Cubic Ca2GaVO6 from first principles

The starting structure is that of Sr2GaNbO6 (Fm-3m), with Nb replaced by V, and Sr replaced by Ca.

VASP relaxed the atoms and the lattice in PBE+U, with PBE PAW potentials (O, Ca_pv, V_pv, Ga_d), a 520 eV cutoff, Gaussian smearing of 0.05 eV, U = 3.25 eV on V d and 5×5×5 k-points along the computed cell's own vectors. r2SCAN was run once at that geometry, with no U, from the same starting spins. The spins are collinear and spin–orbit coupling is left out, so no moment has an orbital part. An atom's moment is the part within a sphere round it, so the atoms' moments needn't add up to the cell's.

Computing times, on virtual CPUs of a shared server
Method | k-points | Work | Runs | Total CPU time
PBE+U (VASP) | 5×5×5 | 1 cell of 10 atoms, relaxed | 6 | 68 min
r2SCAN (VASP) | 5×5×5 | 1 cell of 10 atoms, fixed geometry | 1 | 2.7 min
A total includes any relaxation, mostly from another method's geometry, and further runs for band edges, spin states, other properties or references, whose cells and meshes can differ.

A machine-learned potential finds that the relaxed structure, once disturbed, distorts and gains about 49 meV per atom or more. The PBE+U formation energy is against the pure elements, each relaxed by the same method but with no U on V. It includes the fitted corrections of Wang et al. (2021) that the Materials Project uses: −0.687 eV for each O and −1.700 eV for each V. In a test on known compounds, such values lay typically 0.05 eV per atom from measured enthalpies, and over 0.18 in one case of ten. It doesn't show whether the crystal is stable against other compounds.

The crystal is cubic (Fm-3m). Its 10-atom cell in extended XYZ format, in Å:
10
Lattice="0 3.8353 3.8353 3.8353 0 3.8353 3.8353 3.8353 0" pbc="T T T"
O 1.88 3.835 3.835
O 5.79 3.835 3.835
O 3.835 3.835 1.88
O 3.835 3.835 5.79
O 3.835 1.88 3.835
O 3.835 5.79 3.835
Ca 1.918 1.918 1.918
Ca 5.753 5.753 5.753
V 0 0 0
Ga 3.835 3.835 3.835

Spin moments in μB, in the same order of atoms:
PBE+U: 0.00 0.00 0.00 0.00 0.00 0.00 0.00 0.00 0.00 0.00
r2SCAN: 0.00 0.00 0.00 0.00 0.00 0.00 0.00 0.00 0.00 0.00

Net spin moment of the 10-atom cell: PBE+U gives 0.00 μB, r2SCAN gives 0.00 μB
Formation energy: PBE+U gives −2.742 eV/atom
Volume: PBE+U gives 11.28 Å³ per atom

In PBE+U the state given has no atom with a moment of 0.1 μB or more, and a gap at the computed k-points. Its spins started with sizes of 3 μB on V. The crystal was first relaxed from a start with parallel spins, and two other patterns of signs were then tried at that geometry. Both ended with much the same moments as the first. An order that wasn't tried may lie lower. The relaxation kept the symmetry of the atoms and their starting spins. Any distortions of under 0.02 Å were then averaged out.